Relaxed structures: CsOs2O6

In CsOs2O6, one O atom in 24 was replaced by H, N or Cl. All runs used one cell of 36 atoms, in which the atoms and the lattice relaxed.

CsOs2O6 (I41/amd), relaxed in r2SCAN:
{"group": "I4_1/amd", "origin": 2, "cell": {"a": 7.178, "c": 10.148}, "sites": [["Cs", "4b", 0, 0.25, 0.375], ["O", "8e", 0, 0.25, 0.063], ["O", "16g", 0.1889, 0.0611, 0.875], ["Os", "8c", 0, 0, 0]]}

CsOs2O6 (I41/amd), relaxed in r2SCAN+D3(BJ):
{"group": "I4_1/amd", "origin": 2, "cell": {"a": 7.163, "c": 10.128}, "sites": [["Cs", "4b", 0, 0.25, 0.375], ["O", "8e", 0, 0.25, 0.0634], ["O", "16g", 0.1892, 0.0608, 0.875], ["Os", "8c", 0, 0, 0]]}

H substituting for O in CsOs2O6 (I41/amd), 1 in 24, relaxed in r2SCAN:
36
Lattice="-5.0781 -0.0163 5.0574 -5.0781 0.0163 -5.0574 0 -10.14 0.0324" pbc="T T T"
O -5.063 -8.273 -5.014
Os -3.795 -8.878 -3.743
O -5.08 -10.129 -3.038
O -5.721 -2.554 -2.56
O -2.544 -9.537 -2.474
Cs -7.633 -7.65 -2.463
O -4.483 -7.565 -2.533
O -2.53 -5.572 -2.443
O -5.045 -5.039 -1.891
Os -6.347 -3.819 -1.279
Os -1.255 -8.862 -1.222
Os -3.812 -6.339 -1.25
O -7.612 -2.545 -0.679
O -2.549 -7.587 -0.603
Cs -10.127 -5.07 0.016
O -7.046 -5.07 0.016
H -3.242 -5.07 0.016
O -5.048 -3.263 -0.022
O -8.232 0 0
Cs -5.053 0 0
O -1.92 0 0
O -5.048 -6.877 0.054
O -2.549 -2.554 0.636
O -7.612 -7.595 0.711
Os -6.347 -6.321 1.311
Os -3.812 -3.801 1.282
Os -1.255 -1.278 1.254
O -5.045 -5.101 1.923
O -2.53 -4.568 2.475
Cs -7.633 -2.49 2.495
O -2.544 -0.603 2.507
O -5.721 -7.586 2.592
O -4.483 -2.575 2.566
O -5.08 -0.011 3.071
Os -3.795 -1.262 3.776
O -5.063 -1.867 5.046

H substituting for O in CsOs2O6 (I41/amd), 1 in 24, relaxed in PBEsol:
36
Lattice="-5.071 -0.0174 5.0474 -5.071 0.0174 -5.0474 0 -10.1214 0.0346" pbc="T T T"
O -5.058 -8.265 -5.002
Os -6.326 -1.255 -3.792
Os -3.794 -8.863 -3.73
O -5.076 0.011 -3.043
O -5.7 -2.546 -2.551
O -2.543 -9.538 -2.467
Cs -7.628 -7.636 -2.457
O -4.493 -7.555 -2.525
O -2.526 -5.549 -2.443
O -5.028 -5.022 -1.901
Os -6.339 -3.813 -1.278
Os -3.806 -6.322 -1.247
O -7.606 -2.539 -0.692
O -2.542 -7.572 -0.623
Cs -10.091 -5.061 0.017
O -7.032 -5.061 0.017
H -3.229 -5.061 0.017
O -5.043 -3.267 -0.02
O -8.227 0 0
Cs -5.044 0 0
O -1.917 0 0
O -5.043 -6.855 0.055
O -7.606 -7.583 0.727
O -2.542 -2.55 0.658
Os -6.339 -6.308 1.313
Os -3.806 -3.799 1.282
O -5.028 -5.099 1.936
O -2.526 -4.572 2.478
Cs -7.628 -2.485 2.492
O -2.543 -0.583 2.501
O -5.7 -7.575 2.585
O -4.493 -2.567 2.56
O -5.076 -0.011 3.043
Os -6.326 -8.866 3.827
Os -3.794 -1.258 3.764
O -5.058 -1.857 5.037

H substituting for O in CsOs2O6 (I41/amd), 1 in 24, relaxed in r2SCAN+D3(BJ):
36
Lattice="-5.0697 -0.0201 5.0441 -5.0697 0.0201 -5.0441 0 -10.1149 0.04" pbc="T T T"
O -5.055 -8.249 -4.992
Os -3.79 -8.854 -3.723
O -5.072 0.013 -3.053
O -5.707 -2.546 -2.552
O -2.541 -9.521 -2.458
O -4.478 -7.544 -2.516
Cs -7.62 -7.628 -2.446
O -2.523 -5.545 -2.426
O -5.035 -5.024 -1.893
Os -6.338 -3.811 -1.275
Os -1.254 -8.838 -1.211
Os -3.803 -6.317 -1.236
O -7.601 -2.538 -0.68
O -2.542 -7.564 -0.592
Cs -10.119 -5.057 0.02
O -7.038 -5.057 0.02
H -3.227 -5.057 0.02
O -5.043 -3.257 -0.019
O -8.215 0 0
Cs -5.046 0 0
O -1.919 0 0
O -5.043 -6.858 0.059
O -2.542 -2.551 0.632
O -7.601 -7.577 0.72
Os -6.338 -6.304 1.315
Os -3.803 -3.798 1.276
Os -1.254 -1.277 1.251
O -5.035 -5.091 1.933
O -2.523 -4.57 2.466
Cs -7.62 -2.487 2.486
O -2.541 -0.594 2.498
O -5.707 -7.569 2.592
O -4.478 -2.571 2.556
O -5.072 -0.013 3.053
Os -3.79 -1.261 3.763
O -5.055 -1.865 5.032

N substituting for O in CsOs2O6 (I41/amd), 1 in 24, relaxed in r2SCAN:
36
Lattice="-5.0784 -0.0153 5.0723 -5.0784 0.0153 -5.0723 0 -10.1458 0.0306" pbc="T T T"
Os -3.823 -8.845 -3.765
Os -6.332 -1.257 -3.792
O -5.083 0.004 -3.109
O -2.558 -9.464 -2.493
Cs -7.596 -7.6 -2.497
O -4.563 -7.615 -2.533
O -7.595 -4.409 -2.511
O -5.633 -2.511 -2.519
O -5.095 -5.06 -1.987
Os -6.314 -3.791 -1.257
Os -3.776 -6.298 -1.217
O -7.628 -2.548 -0.661
O -2.517 -7.611 -0.619
O -0.007 -8.167 0.018
O -5.093 -7.067 0.024
Cs -10.082 -5.073 0.015
O -6.879 -5.073 0.015
N -3.394 -5.073 0.015
O -5.093 -3.079 0.006
O -0.007 -1.978 0.012
O -8.389 0 0
Cs -5.037 0 0
O -1.822 0 0
O -2.517 -2.534 0.649
O -7.628 -7.598 0.692
Os -3.776 -3.847 1.247
Os -6.314 -6.354 1.288
O -5.095 -5.086 2.018
O -5.633 -7.635 2.55
O -7.595 -5.737 2.541
Cs -7.596 -2.546 2.528
O -2.558 -0.682 2.524
O -4.563 -2.531 2.564
O -5.083 -10.15 3.14
Os -6.332 -8.889 3.823
Os -3.823 -1.301 3.795

N substituting for O in CsOs2O6 (I41/amd), 1 in 24, relaxed in PBEsol:
36
Lattice="-5.0693 -0.0122 5.0629 -5.0693 0.0122 -5.0629 0 -10.1271 0.0243" pbc="T T T"
Os -3.823 -8.831 -3.765
Os -6.322 -1.258 -3.783
O -5.077 0.007 -3.092
O -2.555 -9.45 -2.498
Cs -7.578 -7.58 -2.505
O -4.567 -7.598 -2.532
O -7.584 -4.402 -2.508
O -5.609 -2.507 -2.514
O -5.081 -5.051 -2
Os -6.302 -3.783 -1.258
Os -3.778 -6.292 -1.225
O -7.616 -2.544 -0.66
O -2.516 -7.597 -0.63
O -0.007 -8.146 0.011
O -5.081 -7.067 0.016
Cs -10.051 -5.064 0.012
O -6.845 -5.064 0.012
N -3.396 -5.064 0.012
O -5.081 -3.06 0.008
O -0.007 -1.981 0.013
O -8.381 0 0
Cs -5.016 0 0
O -1.813 0 0
O -7.616 -7.584 0.685
O -2.516 -2.53 0.654
Os -3.778 -3.835 1.249
Os -6.302 -6.344 1.283
O -5.081 -5.076 2.024
O -5.609 -7.62 2.538
O -7.584 -5.725 2.532
Cs -7.578 -2.547 2.529
O -2.555 -0.677 2.523
O -4.567 -2.529 2.556
O -5.077 -0.007 3.092
Os -6.322 -8.87 3.808
Os -3.823 -1.296 3.789

N substituting for O in CsOs2O6 (I41/amd), 1 in 24, relaxed in r2SCAN+D3(BJ):
36
Lattice="-5.0674 -0.0153 5.0616 -5.0674 0.0153 -5.0616 0 -10.124 0.0306" pbc="T T T"
O -5.073 -1.964 -5.048
Os -3.816 -8.825 -3.757
Os -6.318 -1.255 -3.784
O -5.071 0.005 -3.098
O -2.554 -9.446 -2.486
Cs -7.582 -7.585 -2.491
O -4.56 -7.597 -2.526
O -7.577 -4.401 -2.507
O -5.612 -2.505 -2.513
O -5.083 -5.049 -1.989
Os -6.299 -3.783 -1.255
Os -3.77 -6.286 -1.215
O -7.612 -2.543 -0.66
O -2.511 -7.594 -0.614
O -5.081 -7.058 0.023
Cs -10.066 -5.062 0.015
O -6.861 -5.062 0.015
N -3.386 -5.062 0.015
O -5.081 -3.066 0.007
O -8.365 0 0
Cs -5.028 0 0
O -1.816 0 0
O -2.511 -2.53 0.644
O -7.612 -7.581 0.69
Os -3.77 -3.838 1.246
Os -6.299 -6.341 1.285
O -5.083 -5.075 2.02
O -5.612 -7.619 2.544
O -7.577 -5.723 2.537
Cs -7.582 -2.539 2.521
O -2.554 -0.678 2.517
O -4.56 -2.527 2.557
O -5.071 -10.129 3.129
Os -6.318 -8.869 3.814
Os -3.816 -1.298 3.787
O -5.073 -8.16 5.079

Cl substituting for O in CsOs2O6 (I41/amd), 1 in 24, relaxed in r2SCAN:
36
Lattice="-5.0463 0.0975 5.1535 -5.0463 -0.0975 -5.1535 0 -10.3017 -0.1951" pbc="T T T"
O -5.075 -1.936 -5.109
Os -6.329 -1.311 -3.832
O -5.055 -10.343 -3.317
O -4.619 -7.771 -2.909
O -5.614 -2.589 -2.594
Cs -2.599 -2.557 -2.57
O -7.674 -4.533 -2.49
O -7.567 -0.634 -2.529
O -5.02 -5.119 -2.058
Os -3.895 -6.61 -1.64
Os -6.27 -3.848 -1.335
Os -8.847 -1.28 -1.245
O -2.647 -7.868 -1.065
O -7.553 -2.582 -0.697
O -4.994 -7.077 -0.167
Cs -9.631 -5.151 -0.098
O -6.814 -5.151 -0.098
Cl -2.696 -5.151 -0.098
O -4.994 -3.224 -0.028
O -8.208 0 0
Cs -5.074 0 0
O -1.916 0 0
O -7.553 -7.72 0.502
O -2.647 -2.433 0.87
Os -8.847 -9.021 1.05
Os -6.27 -6.454 1.14
Os -3.895 -3.692 1.445
O -5.02 -5.183 1.863
O -7.567 -9.668 2.334
O -7.674 -5.769 2.295
O -5.614 -7.712 2.399
Cs -2.599 -7.745 2.375
O -4.619 -2.53 2.714
O -5.055 0.041 3.122
Os -6.329 -8.991 3.637
O -5.075 -8.366 4.914

Cl substituting for O in CsOs2O6 (I41/amd), 1 in 24, relaxed in PBEsol:
36
Lattice="-5.0349 0.0925 5.1423 -5.0349 -0.0925 -5.1423 0 -10.2814 -0.185" pbc="T T T"
O -5.065 -1.918 -5.096
Os -6.316 -1.301 -3.82
O -5.051 -10.315 -3.289
O -4.609 -7.749 -2.899
O -5.597 -2.575 -2.582
Cs -2.596 -2.544 -2.554
O -7.649 -4.536 -2.478
O -7.557 -0.616 -2.524
O -4.999 -5.097 -2.049
Os -3.879 -6.583 -1.626
Os -6.256 -3.836 -1.328
Os -8.831 -1.28 -1.247
O -2.634 -7.846 -1.063
O -7.537 -2.573 -0.695
O -4.984 -7.059 -0.161
Cs -9.597 -5.141 -0.093
O -6.807 -5.141 -0.093
Cl -2.686 -5.141 -0.093
O -4.984 -3.222 -0.024
O -8.19 0 0
Cs -5.07 0 0
O -1.926 0 0
O -7.537 -7.708 0.51
O -2.634 -2.436 0.878
Os -8.831 -9.002 1.062
Os -6.256 -6.445 1.143
Os -3.879 -3.698 1.441
O -4.999 -5.184 1.864
O -7.557 -9.665 2.339
O -7.649 -5.745 2.293
O -5.597 -7.706 2.397
Cs -2.596 -7.737 2.369
O -4.609 -2.532 2.714
O -5.051 0.033 3.104
Os -6.316 -8.98 3.635
O -5.065 -8.363 4.911

Cl substituting for O in CsOs2O6 (I41/amd), 1 in 24, relaxed in r2SCAN+D3(BJ):
36
Lattice="-5.0373 0.0953 5.1411 -5.0373 -0.0953 -5.1411 0 -10.2769 -0.1906" pbc="T T T"
O -5.067 -1.932 -5.095
Os -6.319 -1.304 -3.822
O -5.05 -10.313 -3.298
O -4.617 -7.747 -2.903
O -5.598 -2.579 -2.585
Cs -2.593 -2.554 -2.566
O -7.658 -4.53 -2.481
O -7.555 -0.622 -2.521
O -5.008 -5.101 -2.06
Os -3.887 -6.59 -1.635
Os -6.257 -3.836 -1.331
Os -8.833 -1.278 -1.243
O -2.642 -7.849 -1.066
O -7.539 -2.574 -0.694
O -4.984 -7.062 -0.165
Cs -9.612 -5.138 -0.095
O -6.798 -5.138 -0.095
Cl -2.685 -5.138 -0.095
O -4.984 -3.215 -0.026
O -8.197 0 0
Cs -5.067 0 0
O -1.918 0 0
O -7.539 -7.703 0.503
O -2.642 -2.428 0.875
Os -8.833 -8.999 1.052
Os -6.257 -6.441 1.141
Os -3.887 -3.687 1.444
O -5.008 -5.176 1.87
O -7.555 -9.655 2.331
O -7.658 -5.747 2.29
O -5.598 -7.698 2.394
Cs -2.593 -7.723 2.375
O -4.617 -2.53 2.713
O -5.05 0.036 3.107
Os -6.319 -8.972 3.631
O -5.067 -8.345 4.904
